Hexagonal HfWNb2N4 from first principles

HfWNb2N4 was built from HfTaNb2N4 (P-6m2; itself made from NbN by substitution) by replacing Ta by W.

We optimised the atoms and lattice with plane-wave PBEsol in our DFT code, keeping the symmetry. For comparison we relaxed it with the machine-learned potential PET-MAD-S 1.6 and PBE (VASP).

Computing times, on virtual CPUs of a shared Intel Xeon (Granite Rapids) server
Method | k-points | One run
PBEsol (our DFT code) | 14×14×3 | 50 s on 1 CPU
PBE (VASP) | 14×14×3 | not given
r2SCAN (our DFT code) | 14×14×3 | 32 s on 1 CPU
PET-MAD-S 1.6 | n/a | under 1 s on 1 CPU
One run is the wall time to compute the 8-atom cell from scratch, at fixed geometry with those k-points, plus any analysis of its bands, orbitals and charges, which differs between methods.

The resistivity is only the part that phonons cause in a perfect, ordered crystal, by the Boltzmann equation with harmonic phonons and no thermal expansion. In tests, half of 39 compounds measured 1.2 to 2 times PBEsol's, in part from their defects. A third measured more, carbides often several times as much, and a few somewhat less. Spin-orbit coupling is left out, and can matter with Hf or W: in tests with Ta, W, Re, Ir and Pt, leaving it out put the resistivity 4 to 36% low. The mean over directions is the inverse of the mean conductivity, and is near a polycrystal's value.

data_HfWNb2N4
_symmetry_space_group_name_H-M 'P-6m2'
_symmetry_Int_Tables_number 187
_cell_length_a 2.968
_cell_length_b 2.968
_cell_length_c 11.043
_cell_angle_alpha 90
_cell_angle_beta 90
_cell_angle_gamma 120
loop_
_atom_site_label
_atom_site_fract_x
_atom_site_fract_y
_atom_site_fract_z
N1 0.6667 0.3333 0.1307
N2 0.6667 0.3333 0.381
Nb1 0.3333 0.6667 0.2503
Hf1 0 0 0
W1 0 0 0.5

Method | Formation energy (eV/atom) | Volume per atom (Å³) | Resistivity from phonons at 300 K (mean over directions), in μΩ cm | Bulk modulus (GPa)
PBEsol | −1.123 | 10.53 | 41.3 | 334
PET-MAD-S 1.6 | −1.151 | 10.72 | n/a | 265
PBE | −0.908 | 10.91 | n/a | n/a

It has no band gap in PBEsol, and the states at the Fermi level are mainly Nb d, Hf d and W d.

At 0 K, PBEsol finds no imaginary vibration in a supercell of 144 atoms.